Relaxed structures: Ni3Sn

In Ni3Sn, every Ni atom was replaced by Pd or Ag. Each began in the structure of Ni3Sn, and the atoms and the lattice relaxed within its symmetry.

Ni3Sn (P63/mmc), relaxed in r2SCAN (VASP):
{"group": "P6_3/mmc", "cell": {"a": 5.249, "c": 4.212}, "sites": [["Ni", "6h", 0.1595, 0.3189, 0.25], ["Sn", "2d", "1/3", "2/3", 0.75]]}

Pd3Sn (P63/mmc), relaxed in r2SCAN (VASP):
{"group": "P6_3/mmc", "cell": {"a": 5.69, "c": 4.588}, "sites": [["Pd", "6h", 0.1666, 0.3332, 0.25], ["Sn", "2d", "1/3", "2/3", 0.75]]}

Pd3Sn (P63/mmc), relaxed in PBEsol (VASP):
{"group": "P6_3/mmc", "cell": {"a": 5.644, "c": 4.55}, "sites": [["Pd", "6h", 0.1662, 0.3324, 0.25], ["Sn", "2d", "1/3", "2/3", 0.75]]}

Ag3Sn (P63/mmc), relaxed in r2SCAN (VASP):
{"group": "P6_3/mmc", "cell": {"a": 6.037, "c": 4.784}, "sites": [["Ag", "6h", 0.1632, 0.3264, 0.25], ["Sn", "2d", "1/3", "2/3", 0.75]]}

Ag3Sn (P63/mmc), relaxed in PBEsol (VASP):
{"group": "P6_3/mmc", "cell": {"a": 5.951, "c": 4.741}, "sites": [["Ag", "6h", 0.1635, 0.327, 0.25], ["Sn", "2d", "1/3", "2/3", 0.75]]}

Pd3Sn (P63/mmc), held on the lattice of Ni3Sn, relaxed in r2SCAN (VASP):
{"group": "P6_3/mmc", "cell": {"a": 5.249, "c": 4.212}, "sites": [["Pd", "6h", 0.1664, 0.3328, 0.25], ["Sn", "2d", "1/3", "2/3", 0.75]]}

Pd3Sn (P63/mmc), held on the lattice of Ni3Sn, relaxed in PBEsol (VASP):
{"group": "P6_3/mmc", "cell": {"a": 5.23, "c": 4.195}, "sites": [["Pd", "6h", 0.1662, 0.3324, 0.25], ["Sn", "2d", "1/3", "2/3", 0.75]]}
